Crystal record: Sr3ZnMg3Si2 (P-62m)

Sr3ZnMg3Si2 was built from Sr3ZnAl3Si2 (P-62m) by replacing Al by Mg.

Our DFT code relaxed the cell in r2SCAN, with our DFT code's soft PAW datasets, plane waves to 500 eV, Gaussian smearing of 0.1 eV. A copy was also relaxed with PBEsol (our DFT code).

Computing times, on virtual CPUs of a shared AMD EPYC server
Method | k-points | One run
r2SCAN (our DFT code) | 5×5×6 | 67 s on 1 CPU
PBEsol (our DFT code) | 5×5×6 | 31 s on 1 CPU
revTPSS (VASP) | 5×5×6 | not given
TM (VASP) | 5×5×6 | not given
HSE06 (our DFT code) | 5×5×6 | 69 s on 4 CPUs
HISS (our DFT code) | 5×5×6 | 63 s on 4 CPUs
One run is the wall time to compute the 9-atom cell from scratch, at fixed geometry with those k-points, plus any analysis of its bands, orbitals and charges, which differs between methods.

The resistivity is only the part that phonons cause in a perfect, ordered crystal, by the Boltzmann equation with harmonic phonons and no thermal expansion. In tests, half of 74 compounds measured 1.1 to 2 times r2SCAN's value, or 1.2 to 2.1 times PBEsol's, in part from their defects. A quarter measured more, carbides often several times as much, and a few about a third less than was computed. The mean over directions is the inverse of the mean conductivity, and is near a polycrystal's value.

Method | Formation energy (eV/atom) | Volume per atom (Å³) | Resistivity from phonons at 300 K (mean over directions), in μΩ cm | Bulk modulus (GPa)
r2SCAN | −0.313 | 26.12 | 72.6 | n/a
PBEsol | −0.295 | 25.27 | 63.7 | 42

It has no band gap in r2SCAN. It has none in HSE06 or HISS either. Local-orbital rev-vdW-DF2 in the program CP2K has no result, as it failed a test of convergence.

At 0 K, r2SCAN finds no imaginary vibration in a supercell of 108 atoms.

The crystal is hexagonal (P-62m). Its primitive cell in extended XYZ format, in Å:
9
Lattice="7.5544 0 0 -3.7772 6.5423 0 0 0 4.7573" pbc="T T T"
Mg -0.943 1.633 2.379
Mg 1.885 0 2.379
Mg 2.835 4.91 2.379
Si 3.777 2.181 2.379
Si 0 4.362 2.379
Zn 0 0 0
Sr -2.175 3.767 0
Sr 4.35 0 0
Sr 1.602 2.775 0